Relaxed structures: ZrTaCSi

In ZrTaCSi, every Ta atom was replaced by V or Mo. Each began in the structure of ZrTaCSi, and the atoms and the lattice relaxed within its symmetry.

ZrTaCSi (R3m), unstable to distortion according to a learned potential, relaxed in r2SCAN:
{"group": "R3m", "cell": {"a": 3.232, "c": 19.926}, "sites": [["C", "3a", 0, 0, 0.7548], ["Si", "3a", 0, 0, 0.2449], ["Ta", "3a", 0, 0, 0.4792], ["Zr", "3a", 0, 0, 0.021]]}

ZrTaCSi (R3m), unstable to distortion according to a learned potential, relaxed in PBEsol:
{"group": "R3m", "cell": {"a": 3.187, "c": 20.061}, "sites": [["C", "3a", 0, 0, 0.2456], ["Si", "3a", 0, 0, 0.7545], ["Ta", "3a", 0, 0, 0.5212], ["Zr", "3a", 0, 0, 0.9787]]}

ZrVCSi (R3m), spin-polarized, unstable to distortion according to a learned potential, relaxed in r2SCAN:
{"group": "R3m", "cell": {"a": 3.144, "c": 19.498}, "sites": [["C", "3a", 0, 0, 0.2407], ["Si", "3a", 0, 0, 0.7592], ["V", "3a", 0, 0, 0.5225], ["Zr", "3a", 0, 0, 0.9775]]}

ZrVCSi (R3m), spin-polarized, unstable to distortion according to a learned potential, relaxed in PBEsol:
{"group": "R3m", "cell": {"a": 3.09, "c": 19.605}, "sites": [["C", "3a", 0, 0, 0.2405], ["Si", "3a", 0, 0, 0.7592], ["V", "3a", 0, 0, 0.5229], ["Zr", "3a", 0, 0, 0.9774]]}

ZrVCSi (R3m), held on the lattice of ZrTaCSi, spin-polarized, relaxed in r2SCAN:
{"group": "R3m", "cell": {"a": 3.232, "c": 19.922}, "sites": [["C", "3a", 0, 0, 0.7585], ["Si", "3a", 0, 0, 0.2413], ["V", "3a", 0, 0, 0.4758], ["Zr", "3a", 0, 0, 0.0244]]}

ZrVCSi (R3m), held on the lattice of ZrTaCSi, spin-polarized, relaxed in PBEsol:
{"group": "R3m", "cell": {"a": 3.187, "c": 20.062}, "sites": [["C", "3a", 0, 0, 0.2409], ["Si", "3a", 0, 0, 0.7594], ["V", "3a", 0, 0, 0.5244], ["Zr", "3a", 0, 0, 0.9754]]}
